Computed properties of TiNbSi (I4mm)

This crystal was derived from TiNbAl (Imm2) by replacing Al by Si.

How was it computed?
We optimised the atoms and lattice with plane-wave r2SCAN in our DFT code, keeping the symmetry. For comparison we relaxed it with PBEsol (our DFT code).

Computing times, on virtual CPUs of a shared AMD EPYC server
Method | k-points | One run
r2SCAN (our DFT code) | 14×14×14 | 88 s on 1 CPU
PBEsol (our DFT code) | 14×14×14 | 25 s on 1 CPU
r2SCAN+SOC (our DFT code) | 14×14×14 | 5.2 min on 2 CPUs
HSE06 (our DFT code) | 11×11×11 | 81 s on 4 CPUs
HISS (our DFT code) | 11×11×11 | 68 s on 4 CPUs
RPA@r2SCAN (VASP) | n/a | not given
PBEsol+DMFT (w2dynamics) | 12×12×12 | not given
One run is the wall time to compute the 3-atom cell from scratch, at fixed geometry with those k-points, plus any analysis of its bands, orbitals and charges, which differs between methods. The RPA's time for a cell covers about twenty starts of its program, on the primitive cell and several k-meshes, which count as one run. DMFT's k-points and times are for primitive cells, which can have fewer atoms, and one run covers its bands and all the iterations of its loop.

The cell's proportions changed by 25% as it relaxed. The plasma energy is the unscreened one, from the bands' slopes on the Fermi surface, which was sampled on a fine grid of its own, and not on the k-mesh. It is not the plasmon's energy, which is shifted by transitions between bands. Among metals that have been measured, Drude fits to optical data mostly come within 10% of such values for simple and noble metals. They are up to about 40% lower for transition metals and their compounds, and lower still for strongly correlated ones. The mean over directions is a root mean square. The resistivity is only the part that phonons cause in a perfect, ordered crystal, by the Boltzmann equation with harmonic phonons and no thermal expansion. In tests, half of 74 compounds measured 1.1 to 2 times r2SCAN's value, or 1.2 to 2.1 times PBEsol's, in part from their defects. A quarter measured more, carbides often several times as much, and a few about a third less than was computed. The mean over directions is the inverse of the mean conductivity, and is near a polycrystal's value.

Where are the atoms?
The crystal is tetragonal (I4mm). Its primitive cell in JSON:
{"lattice_angstrom": [[-3.3516, 0.0, 0.0], [0.0, 3.3516, 0.0], [1.6758, -1.6758, -4.2361]], "species": ["Si", "Ti", "Nb"], "fractional": [[0.3353, 0.3353, 0.6706], [0.996, 0.996, 0.9921], [0.6748, 0.6748, 0.3496]]}

What is known of its stability?
At 0 K, r2SCAN finds no imaginary vibration in a supercell of 375 atoms. The RPA's numerical error is about 5 meV per atom in a crystal with a clear gap and 15 in one without, or at times three times that, so it doesn't resolve smaller differences. In RPA@r2SCAN (VASP), at the r2SCAN geometry, this crystal's formation energy from the elements is −0.419 eV/atom.

What does the calculation predict?
Formation energy (eV/atom): r2SCAN gives −0.460, PBEsol gives −0.499
Volume per atom (Å³): r2SCAN gives 15.86, PBEsol gives 15.53
Resistivity from phonons at 300 K (mean over directions), in μΩ cm: r2SCAN gives 45.0, PBEsol gives 38.7
Drude plasma energy (mean over directions), in eV: r2SCAN gives 3.63, PBEsol gives 3.70

It has no band gap in r2SCAN, and the states at the Fermi level are mainly Nb d and Ti d. It has none in HSE06 or HISS either. Dynamical mean-field theory (PBEsol+DMFT in w2dynamics; U = 3 eV and J = 0.48 eV on Nb d; U = 3.7 eV and J = 0.57 eV on Ti d) describes the paramagnet at 600 K. Such results depend on U and J. The paramagnet is a Fermi liquid. It has a mass enhancement of 1.1 and no large unscreened d moment.